Computed properties of C12H8AgN5Se3 (C2)

C12H8AgN5Se3 was modelled from C12H8AgN5O3 (C2) by replacing O by Se.

The geometry is from r2SCAN+D3(BJ) (500 eV cutoff) under symmetry constraints. Single-point runs followed with the hybrid HSE06+D3(BJ).

Computing times, on virtual CPUs of a shared AMD EPYC server
Method | k-points | One run
r2SCAN+D3(BJ) | 9×5×5 | 4.3 min on 2 CPUs
r2SCAN | 9×5×5 | 2.7 min on 2 CPUs
HSE06+D3(BJ) | 9×5×5 | 2 min on 16 CPUs
One run is the wall time to compute the 29-atom cell from scratch, at fixed geometry with those k-points, plus any analysis of its bands, orbitals and charges, which differs between methods.

An atom moved by 1.7 Å as the cell relaxed, so its bonds may not be those that it was built with. The cell's proportions changed by 53% as it relaxed. A machine-learned potential finds that this structure, once disturbed, distorts and gains at least 6 meV per atom. The formation energy's elemental references include diamond-cubic C.

The crystal is monoclinic, C2 (No. 5), with a = 24.967 Å, b = 6.351 Å, c = 4.696 Å, β = 93.0°. Its sites are H 4c (0.3892, 0.459, 0.143), 4c (0.2248, 0.518, 0.235), 4c (0.3100, 0.755, 0.127), 4c (0.1152, 0.357, 0.533); C 4c (0.3714, 0.303, 0.130), 4c (0.1703, 0.758, 0.072), 4c (0.1929, 0.557, 0.079), 4c (0.3268, 0.911, 0.118), 4c (0.1315, 0.469, 0.690), 4c (0.1887, 0.917, 0.265); N 4c (0.3905, 0.161, 0.315), 4c (0.2035, 0.050, 0.418), 2a (0, 0.016, 0); Se 2a (0, 0.316, 0), 4c (0.0328, 0.874, 0.304); Ag 2b (0, 0.450, 1/2).

Property | r2SCAN+D3(BJ) | HSE06+D3(BJ)
Band gap (eV) | 0.68 | 1.27
Formation energy (eV/atom) | 0.153 | n/a
Volume per atom (Å³) | 12.82 | n/a
Harmonic-mean hole mass (m_e) | 0.62 | 0.71

In r2SCAN+D3(BJ) the gap is indirect; the valence edge is mainly Se p and N p; the conduction edge is mainly Se p. rVV10 in a DFT program disagrees on the harmonic-mean hole mass, giving 0.40 m_e.

In r2SCAN+D3(BJ) it is unstable against its elements.